Relaxed structures: Sr2Ag4SbAs3

In Sr2Ag4SbAs3, one As atom in 9 (8-fold site) was replaced by P, Ge or Sn. All runs used one cell of 30 atoms, in which the atoms and the lattice relaxed.

Sr2Ag4SbAs3 (C222), relaxed in r2SCAN:
{"group": "C222", "cell": {"a": 6.306, "b": 6.35, "c": 11.589}, "sites": [["Ag", "2a", 0, 0, 0], ["Ag", "2b", 0, 0.5, 0], ["Ag", "4k", 0.25, 0.25, 0.3551], ["As", "2d", 0, 0, 0.5], ["As", "4k", 0.25, 0.25, 0.1358], ["Sb", "2c", 0, 0.5, 0.5], ["Sr", "4k", 0.25, 0.25, 0.7686]]}

Sr2Ag4SbAs3 (C222), relaxed in PBEsol:
{"group": "C222", "cell": {"a": 6.247, "b": 6.281, "c": 11.419}, "sites": [["Ag", "2a", 0, 0, 0], ["Ag", "2b", 0, 0.5, 0], ["Ag", "4k", 0.25, 0.25, 0.3545], ["As", "2d", 0, 0, 0.5], ["As", "4k", 0.25, 0.25, 0.1338], ["Sb", "2c", 0, 0.5, 0.5], ["Sr", "4k", 0.25, 0.25, 0.7686]]}

Sr2Ag4SbAs3 (C222), relaxed in HISS:
{"group": "C222", "cell": {"a": 6.261, "b": 6.307, "c": 11.741}, "sites": [["Ag", "2a", 0, 0, 0], ["Ag", "2b", 0, 0.5, 0], ["Ag", "4k", 0.25, 0.25, 0.3539], ["As", "2d", 0, 0, 0.5], ["As", "4k", 0.25, 0.25, 0.1369], ["Sb", "2c", 0, 0.5, 0.5], ["Sr", "4k", 0.25, 0.25, 0.7732]]}

Sr2Ag4SbAs3 (C222), relaxed in HSE06:
{"group": "C222", "cell": {"a": 6.283, "b": 6.334, "c": 11.704}, "sites": [["Ag", "2a", 0, 0, 0], ["Ag", "2b", 0, 0.5, 0], ["Ag", "4k", 0.25, 0.25, 0.3541], ["As", "2d", 0, 0, 0.5], ["As", "4k", 0.25, 0.25, 0.1361], ["Sb", "2c", 0, 0.5, 0.5], ["Sr", "4k", 0.25, 0.25, 0.7713]]}

P substituting for As (8-fold site) in Sr2Ag4SbAs3 (C222), 1 in 9, relaxed in r2SCAN:
{"group": "C222", "cell": {"a": 6.336, "b": 18.893, "c": 11.555}, "sites": [["Ag", "2a", 0, 0, 0], ["Ag", "2b", 0, 0.5, 0], ["Ag", "4g", 0, 0.1659, 0], ["Ag", "4g", 0, 0.3336, 0], ["Ag", "4k", 0.25, 0.25, 0.3545], ["Ag", "8l", 0.2345, 0.0791, 0.6424], ["As", "4h", 0, 0.3345, 0.5], ["As", "4k", 0.25, 0.25, 0.135], ["As", "8l", 0.2496, 0.0832, 0.8628], ["P", "2d", 0, 0, 0.5], ["Sb", "2c", 0, 0.5, 0.5], ["Sb", "4h", 0, 0.1678, 0.5], ["Sr", "4k", 0.25, 0.25, 0.7669], ["Sr", "8l", 0.2458, 0.4162, 0.2321]]}

P substituting for As (8-fold site) in Sr2Ag4SbAs3 (C222), 1 in 9, relaxed in PBEsol:
{"group": "C222", "cell": {"a": 6.267, "b": 18.711, "c": 11.39}, "sites": [["Ag", "2a", 0, 0, 0], ["Ag", "2b", 0, 0.5, 0], ["Ag", "4g", 0, 0.1661, 0], ["Ag", "4g", 0, 0.3336, 0], ["Ag", "4k", 0.25, 0.25, 0.3543], ["Ag", "8l", 0.2359, 0.0793, 0.6431], ["As", "4h", 0, 0.3345, 0.5], ["As", "4k", 0.25, 0.25, 0.1333], ["As", "8l", 0.2495, 0.0832, 0.8647], ["P", "2d", 0, 0, 0.5], ["Sb", "2c", 0, 0.5, 0.5], ["Sb", "4h", 0, 0.1673, 0.5], ["Sr", "4k", 0.25, 0.25, 0.7665], ["Sr", "8l", 0.2462, 0.4163, 0.2323]]}

P substituting for As (8-fold site) in Sr2Ag4SbAs3 (C222), 1 in 9, relaxed in HISS:
{"group": "C222", "cell": {"a": 6.29, "b": 18.756, "c": 11.712}, "sites": [["Ag", "2a", 0, 0, 0], ["Ag", "2b", 0, 0.5, 0], ["Ag", "4g", 0, 0.1663, 0], ["Ag", "4g", 0, 0.3333, 0], ["Ag", "4k", 0.25, 0.25, 0.3542], ["Ag", "8l", 0.2359, 0.0792, 0.6442], ["As", "4h", 0, 0.3345, 0.5], ["As", "4k", 0.25, 0.25, 0.1368], ["As", "8l", 0.2494, 0.0832, 0.862], ["P", "2d", 0, 0, 0.5], ["Sb", "2c", 0, 0.5, 0.5], ["Sb", "4h", 0, 0.1669, 0.5], ["Sr", "4k", 0.25, 0.25, 0.7708], ["Sr", "8l", 0.2462, 0.4162, 0.2277]]}

P substituting for As (8-fold site) in Sr2Ag4SbAs3 (C222), 1 in 9, relaxed in HSE06:
{"group": "C222", "cell": {"a": 6.318, "b": 18.819, "c": 11.674}, "sites": [["Ag", "2a", 0, 0, 0], ["Ag", "2b", 0, 0.5, 0], ["Ag", "4g", 0, 0.1662, 0], ["Ag", "4g", 0, 0.3334, 0], ["Ag", "4k", 0.25, 0.25, 0.3542], ["Ag", "8l", 0.2363, 0.0794, 0.6438], ["As", "4h", 0, 0.3344, 0.5], ["As", "4k", 0.25, 0.25, 0.1359], ["As", "8l", 0.2495, 0.0832, 0.8627], ["P", "2d", 0, 0, 0.5], ["Sb", "2c", 0, 0.5, 0.5], ["Sb", "4h", 0, 0.1671, 0.5], ["Sr", "4k", 0.25, 0.25, 0.7692], ["Sr", "8l", 0.2462, 0.4162, 0.2295]]}

Ge substituting for As (8-fold site) in Sr2Ag4SbAs3 (C222), 1 in 9, relaxed in r2SCAN:
{"group": "C222", "cell": {"a": 6.324, "b": 18.87, "c": 11.632}, "sites": [["Ag", "2a", 0, 0, 0], ["Ag", "2b", 0, 0.5, 0], ["Ag", "4g", 0, 0.1672, 0], ["Ag", "4g", 0, 0.3327, 0], ["Ag", "4k", 0.25, 0.25, 0.3558], ["Ag", "8l", 0.2468, 0.0813, 0.6454], ["As", "4h", 0, 0.3326, 0.5], ["As", "4k", 0.25, 0.25, 0.1371], ["As", "8l", 0.2494, 0.4161, 0.8644], ["Ge", "2d", 0, 0, 0.5], ["Sb", "2c", 0, 0.5, 0.5], ["Sb", "4h", 0, 0.1652, 0.5], ["Sr", "4k", 0.25, 0.25, 0.7675], ["Sr", "8l", 0.25, 0.4167, 0.23]]}

Ge substituting for As (8-fold site) in Sr2Ag4SbAs3 (C222), 1 in 9, relaxed in PBEsol:
{"group": "C222", "cell": {"a": 6.263, "b": 18.685, "c": 11.457}, "sites": [["Ag", "2a", 0, 0, 0], ["Ag", "2b", 0, 0.5, 0], ["Ag", "4g", 0, 0.1671, 0], ["Ag", "4g", 0, 0.3328, 0], ["Ag", "4k", 0.25, 0.25, 0.355], ["Ag", "8l", 0.2479, 0.0819, 0.6458], ["As", "4h", 0, 0.3326, 0.5], ["As", "4k", 0.25, 0.25, 0.135], ["As", "8l", 0.2494, 0.4162, 0.8662], ["Ge", "2d", 0, 0, 0.5], ["Sb", "2c", 0, 0.5, 0.5], ["Sb", "4h", 0, 0.1656, 0.5], ["Sr", "4k", 0.25, 0.25, 0.7677], ["Sr", "8l", 0.2498, 0.0832, 0.2305]]}

Ge substituting for As (8-fold site) in Sr2Ag4SbAs3 (C222), 1 in 9, relaxed in HISS:
{"group": "C222", "cell": {"a": 6.286, "b": 18.755, "c": 11.783}, "sites": [["Ag", "2a", 0, 0, 0], ["Ag", "2b", 0, 0.5, 0], ["Ag", "4g", 0, 0.1669, 0], ["Ag", "4g", 0, 0.333, 0], ["Ag", "4k", 0.25, 0.25, 0.3534], ["Ag", "8l", 0.2494, 0.0822, 0.6463], ["As", "4h", 0, 0.3312, 0.5], ["As", "4k", 0.25, 0.25, 0.1374], ["As", "8l", 0.2493, 0.4162, 0.8632], ["Ge", "2d", 0, 0, 0.5], ["Sb", "2c", 0, 0.5, 0.5], ["Sb", "4h", 0, 0.1657, 0.5], ["Sr", "4k", 0.25, 0.25, 0.7724], ["Sr", "8l", 0.2492, 0.0831, 0.2258]]}

Ge substituting for As (8-fold site) in Sr2Ag4SbAs3 (C222), 1 in 9, relaxed in HSE06:
{"group": "C222", "cell": {"a": 6.31, "b": 18.809, "c": 11.753}, "sites": [["Ag", "2a", 0, 0, 0], ["Ag", "2b", 0, 0.5, 0], ["Ag", "4g", 0, 0.1669, 0], ["Ag", "4g", 0, 0.333, 0], ["Ag", "4k", 0.25, 0.25, 0.3537], ["Ag", "8l", 0.249, 0.0822, 0.6461], ["As", "4h", 0, 0.3314, 0.5], ["As", "4k", 0.25, 0.25, 0.1368], ["As", "8l", 0.2493, 0.4162, 0.8639], ["Ge", "2d", 0, 0, 0.5], ["Sb", "2c", 0, 0.5, 0.5], ["Sb", "4h", 0, 0.1658, 0.5], ["Sr", "4k", 0.25, 0.25, 0.7708], ["Sr", "8l", 0.2494, 0.0831, 0.2276]]}

Sn substituting for As (8-fold site) in Sr2Ag4SbAs3 (C222), 1 in 9, relaxed in r2SCAN:
{"group": "C222", "cell": {"a": 6.365, "b": 18.949, "c": 11.664}, "sites": [["Ag", "2a", 0, 0, 0], ["Ag", "2b", 0, 0.5, 0], ["Ag", "4g", 0, 0.1671, 0], ["Ag", "4g", 0, 0.3331, 0], ["Ag", "4k", 0.25, 0.25, 0.3532], ["Ag", "8l", 0.2409, 0.4139, 0.647], ["As", "4h", 0, 0.331, 0.5], ["As", "4k", 0.25, 0.25, 0.1356], ["As", "8l", 0.2489, 0.4161, 0.8654], ["Sb", "2c", 0, 0.5, 0.5], ["Sb", "4h", 0, 0.1679, 0.5], ["Sn", "2d", 0, 0, 0.5], ["Sr", "4k", 0.25, 0.25, 0.7715], ["Sr", "8l", 0.2475, 0.0829, 0.2279]]}

Sn substituting for As (8-fold site) in Sr2Ag4SbAs3 (C222), 1 in 9, relaxed in PBEsol:
{"group": "C222", "cell": {"a": 6.304, "b": 18.769, "c": 11.486}, "sites": [["Ag", "2a", 0, 0, 0], ["Ag", "2b", 0, 0.5, 0], ["Ag", "4g", 0, 0.167, 0], ["Ag", "4g", 0, 0.3331, 0], ["Ag", "4k", 0.25, 0.25, 0.3526], ["Ag", "8l", 0.2409, 0.4136, 0.6476], ["As", "4h", 0, 0.3313, 0.5], ["As", "4k", 0.25, 0.25, 0.1336], ["As", "8l", 0.249, 0.4162, 0.8674], ["Sb", "2c", 0, 0.5, 0.5], ["Sb", "4h", 0, 0.1682, 0.5], ["Sn", "2d", 0, 0, 0.5], ["Sr", "4k", 0.25, 0.25, 0.7714], ["Sr", "8l", 0.2475, 0.0828, 0.2285]]}

Sn substituting for As (8-fold site) in Sr2Ag4SbAs3 (C222), 1 in 9, relaxed in HISS:
{"group": "C222", "cell": {"a": 6.341, "b": 18.773, "c": 11.834}, "sites": [["Ag", "2a", 0, 0, 0], ["Ag", "2b", 0, 0.5, 0], ["Ag", "4g", 0, 0.1664, 0], ["Ag", "4g", 0, 0.3338, 0], ["Ag", "4k", 0.25, 0.25, 0.3494], ["Ag", "8l", 0.2411, 0.4131, 0.6475], ["As", "4h", 0, 0.3291, 0.5], ["As", "4k", 0.25, 0.25, 0.1353], ["As", "8l", 0.2488, 0.4162, 0.8638], ["Sb", "2c", 0, 0.5, 0.5], ["Sb", "4h", 0, 0.1701, 0.5], ["Sn", "2d", 0, 0, 0.5], ["Sr", "4k", 0.25, 0.25, 0.7774], ["Sr", "8l", 0.2472, 0.0826, 0.2237]]}

Sn substituting for As (8-fold site) in Sr2Ag4SbAs3 (C222), 1 in 9, relaxed in HSE06:
{"group": "C222", "cell": {"a": 6.359, "b": 18.861, "c": 11.792}, "sites": [["Ag", "2a", 0, 0, 0], ["Ag", "2b", 0, 0.5, 0], ["Ag", "4g", 0, 0.1666, 0], ["Ag", "4g", 0, 0.3336, 0], ["Ag", "4k", 0.25, 0.25, 0.3504], ["Ag", "8l", 0.2409, 0.4133, 0.6476], ["As", "4h", 0, 0.3299, 0.5], ["As", "4k", 0.25, 0.25, 0.1349], ["As", "8l", 0.2489, 0.4162, 0.8647], ["Sb", "2c", 0, 0.5, 0.5], ["Sb", "4h", 0, 0.1695, 0.5], ["Sn", "2d", 0, 0, 0.5], ["Sr", "4k", 0.25, 0.25, 0.7751], ["Sr", "8l", 0.2471, 0.0826, 0.2256]]}
